Relaxed structures: Ag6InGa8

One point defect at a time was put into Ag6InGa8: Ga vacancy (9-fold site); Ag vacancy. The perfect cell has 30 atoms. Its lattice was held, and the atoms relaxed.

Ag6InGa8 (R-3), relaxed in r2SCAN:
{"group": "R-3", "cell": {"a": 7.701, "c": 16.05}, "sites": [["Ag", "18f", 0.0425, 0.8034, 0.6417], ["Ga", "6c", 0, 0, 0.2233], ["Ga", "18f", 0.0028, 0.3304, 0.5254], ["In", "3a", 0, 0, 0]]}

Ag6InGa8 (R-3), relaxed in PBEsol:
{"group": "R-3", "cell": {"a": 7.678, "c": 15.715}, "sites": [["Ag", "18f", 0.0386, 0.8006, 0.6413], ["Ga", "6c", 0, 0, 0.2223], ["Ga", "18f", 0.0007, 0.3406, 0.1927], ["In", "3a", 0, 0, 0]]}

Ag6InGa8 (R-3), relaxed in r2SCAN+D3(BJ):
{"group": "R-3", "cell": {"a": 7.65, "c": 15.889}, "sites": [["Ag", "18f", 0.0414, 0.8024, 0.6415], ["Ga", "6c", 0, 0, 0.2226], ["Ga", "18f", 0.0018, 0.3394, 0.1921], ["In", "3a", 0, 0, 0]]}

A neutral Ga vacancy (9-fold site) in Ag6InGa8 (R-3), 30-atom cell, relaxed in r2SCAN:
{"group": "R3", "cell": {"a": 7.701, "c": 32.101}, "sites": [["Ag", "9b", 0.0414, 0.2361, 0.1761], ["Ag", "9b", 0.0485, 0.2442, 0.6813], ["Ag", "9b", 0.1306, 0.7006, 0.9864], ["Ag", "9b", 0.1322, 0.7072, 0.4863], ["Ga", "3a", 0, 0, 0.3859], ["Ga", "3a", 0, 0, 0.6135], ["Ga", "3a", 0, 0, 0.8875], ["Ga", "9b", 0.0003, 0.3371, 0.5962], ["Ga", "9b", 0.001, 0.67, 0.4067], ["Ga", "9b", 0.0028, 0.6764, 0.2358], ["Ga", "9b", 0.0124, 0.343, 0.7634], ["In", "3a", 0, 0, 0.5087], ["In", "3a", 0, 0, 0.9969]]}

A neutral Ga vacancy (9-fold site) in Ag6InGa8 (R-3), 30-atom cell, relaxed in PBEsol:
{"group": "R3", "cell": {"a": 7.678, "c": 31.429}, "sites": [["Ag", "9b", 0.0305, 0.7941, 0.6804], ["Ag", "9b", 0.039, 0.798, 0.1807], ["Ag", "9b", 0.1332, 0.423, 0.9854], ["Ag", "9b", 0.1362, 0.4325, 0.4891], ["Ga", "3a", 0, 0, 0.1122], ["Ga", "3a", 0, 0, 0.3869], ["Ga", "3a", 0, 0, 0.6133], ["Ga", "9b", 0.0009, 0.3195, 0.9024], ["Ga", "9b", 0.001, 0.6639, 0.9279], ["Ga", "9b", 0.0062, 0.3339, 0.7367], ["Ga", "9b", 0.0094, 0.6725, 0.431], ["In", "3a", 0, 0, 0.0038], ["In", "3a", 0, 0, 0.4944]]}

A neutral Ga vacancy (9-fold site) in Ag6InGa8 (R-3), 30-atom cell, relaxed in r2SCAN+D3(BJ):
{"group": "R3", "cell": {"a": 7.65, "c": 31.778}, "sites": [["Ag", "9b", 0.0334, 0.7965, 0.6804], ["Ag", "9b", 0.0403, 0.7986, 0.1805], ["Ag", "9b", 0.1361, 0.4228, 0.9854], ["Ag", "9b", 0.1379, 0.4309, 0.4902], ["Ga", "3a", 0, 0, 0.1122], ["Ga", "3a", 0, 0, 0.387], ["Ga", "3a", 0, 0, 0.6136], ["Ga", "9b", 0.002, 0.3227, 0.9032], ["Ga", "9b", 0.0024, 0.6673, 0.2603], ["Ga", "9b", 0.0049, 0.3341, 0.7371], ["Ga", "9b", 0.0095, 0.6707, 0.4309], ["In", "3a", 0, 0, 0.0025], ["In", "3a", 0, 0, 0.492]]}

A neutral Ag vacancy in Ag6InGa8 (R-3), 30-atom cell, relaxed in r2SCAN:
29
Lattice="-3.8505 -6.6692 0 7.7009 0 0 -3.8505 -2.2231 10.7002" pbc="T T T"
Ag 4.474 -3.915 0.362
Ag 4.942 -0.933 0.394
Ag 2.24 -1.971 0.465
Ga -0.073 -4.291 1.558
Ga 2.556 -4.389 2.235
Ga -1.314 -2.133 2.249
Ga -1.279 -6.622 2.257
Ga 1.24 -6.59 3.055
Ga -2.609 -4.357 3.059
Ga 1.326 -2.191 3.083
Ga -3.85 -6.639 3.605
Ag -2.157 -2.496 4.931
Ag -0.574 -7.263 4.952
Ag 2.752 -3.503 4.967
In 0.009 -4.42 5.421
Ag 2.175 -6.366 5.753
Ag -2.766 -5.32 5.774
Ag 0.605 -1.553 5.788
Ga 3.884 -2.231 7.127
Ga -1.312 -6.63 7.621
Ga -1.229 -2.343 7.628
Ga 2.612 -4.525 7.676
Ga 1.321 -6.742 8.425
Ga 1.332 -2.221 8.44
Ga -2.7 -4.565 8.668
Ga 0.009 -4.489 8.937
Ag -4.939 -8.005 10.269
Ag -2.182 -6.948 10.275
In -3.871 -2.43 10.587

A neutral Ag vacancy in Ag6InGa8 (R-3), 30-atom cell, relaxed in PBEsol:
29
Lattice="-3.8388 -6.6489 0 7.6775 0 0 -3.8388 -2.2163 10.4765" pbc="T T T"
Ag 4.58 -3.854 0.376
Ag 4.916 -0.888 0.379
Ag 2.259 -1.999 0.471
Ga -0.063 -4.284 1.533
Ga -1.312 -6.613 2.199
Ga 2.599 -4.382 2.166
Ga -1.324 -2.117 2.174
Ga 1.211 -6.546 2.996
Ga -2.57 -4.332 3.042
Ga 1.292 -2.219 3.028
Ga -3.847 -6.61 3.513
Ag -0.613 -7.248 4.841
Ag 2.763 -3.509 4.846
Ag -2.145 -2.432 4.828
In 0.005 -4.401 5.209
Ag 2.151 -6.353 5.64
Ag -2.782 -5.265 5.686
Ag 0.607 -1.534 5.672
Ga 3.856 -2.239 6.996
Ga -1.302 -6.586 7.442
Ga 2.548 -4.505 7.514
Ga -1.235 -2.417 7.45
Ga 1.317 -6.765 8.246
Ga 1.313 -2.189 8.261
Ga -2.767 -4.6 8.543
Ga 0 -4.495 8.734
Ag -4.887 -8.01 10.029
Ag -2.119 -6.923 10.065
In -3.832 -2.385 10.429

A neutral Ag vacancy in Ag6InGa8 (R-3), 30-atom cell, relaxed in r2SCAN+D3(BJ):
29
Lattice="-3.8249 -6.6249 0 7.6497 0 0 -3.8249 -2.2083 10.5927" pbc="T T T"
Ag 4.49 -3.875 0.365
Ag 4.914 -0.92 0.383
Ag 2.232 -1.968 0.47
Ga -0.066 -4.263 1.547
Ga -1.283 -6.578 2.231
Ga 2.556 -4.363 2.209
Ga -1.304 -2.114 2.215
Ga 1.224 -6.54 3.022
Ga -2.576 -4.324 3.04
Ga 1.303 -2.187 3.054
Ga -3.827 -6.589 3.561
Ag -0.585 -7.21 4.898
Ag 2.735 -3.483 4.911
Ag -2.14 -2.458 4.876
In 0.006 -4.385 5.349
Ag 2.153 -6.321 5.699
Ag -2.757 -5.264 5.73
Ag 0.603 -1.533 5.736
Ga 3.851 -2.226 7.064
Ga -1.306 -6.583 7.539
Ga -1.226 -2.358 7.545
Ga 2.573 -4.497 7.613
Ga 1.303 -6.716 8.335
Ga 1.319 -2.204 8.354
Ga -2.713 -4.553 8.605
Ga -0.001 -4.469 8.835
Ag -4.886 -7.955 10.151
Ag -2.145 -6.9 10.173
In -3.834 -2.408 10.489
